Computed properties of Mg2Rh5AlB2 (P4/mbm)

The starting structure is a calculated one from the Materials Cloud three-dimensional crystals database, as copied in the data set Massive Atomic Diversity.

Method
We optimised the atoms and lattice with plane-wave r2SCAN in our DFT code, keeping the symmetry. For comparison we relaxed it with PBEsol (our DFT code), the machine-learned potential PET-OMAD-S and the hybrid HSE03 (our DFT code).

Computing times, on virtual CPUs of a shared AMD EPYC server
Method | k-points | One run
r2SCAN (our DFT code) | 4×4×12 | 2.6 min on 1 CPU
r2SCAN (VASP) | 4×4×12 | not given
PBEsol (our DFT code) | 4×4×12 | 97 s on 1 CPU
OFR2 (VASP) | 4×4×12 | not given
r2SCAN (our DFT code, second run) | 4×4×12 | 45 s on 4 CPUs
HSE03 (our DFT code) | 4×4×11 | 65 s on 12 CPUs
HSE06 (our DFT code) | 4×4×11 | 48 s on 12 CPUs
PET-OMAD-S | n/a | under 1 s on 1 CPU
One run is the wall time to compute the 20-atom cell from scratch, at fixed geometry with those k-points, plus any analysis of its bands, orbitals and charges, which differs between methods.

HSE03 tends to make a metal's bands too wide and its moments too large, so a GGA is often nearer to measurement. HSE03 is the screened hybrid HSE with about the range that was first printed for it, which is shorter than HSE06's. The density of states is a broadened average over interpolated bands, and can be 20% or more from the value at the Fermi level itself. The k-mesh alone can make changes of about 3% in the density of states, so its trend here is hardly resolved.

Properties
Property | Method and value
Formation energy (eV/atom) | r2SCAN gives −0.759, PBEsol gives −0.717, PET-OMAD-S gives −0.722
Bulk modulus (GPa) | PBEsol gives 198, PET-OMAD-S gives 184
Density of states within 0.4 eV of E_F (states/eV per atom) | r2SCAN gives 0.26, PBEsol gives 0.28, HSE03 gives 0.22
Shear modulus (GPa) | PBEsol gives 104, PET-OMAD-S gives 95

Stability
At 0 K, PBEsol finds no imaginary vibration at the zone centre.

Structure
data_Mg2Rh5AlB2
_symmetry_space_group_name_H-M 'P4/mbm'
_symmetry_Int_Tables_number 127
_cell_length_a 9.324
_cell_length_b 9.324
_cell_length_c 2.907
_cell_angle_alpha 90
_cell_angle_beta 90
_cell_angle_gamma 90
loop_
_atom_site_label
_atom_site_fract_x
_atom_site_fract_y
_atom_site_fract_z
B1 0.1264 0.3736 0
Mg1 0.3237 0.1763 0
Al1 0 0 0
Rh1 0 0.5 0.5
Rh2 0.0707 0.215 0.5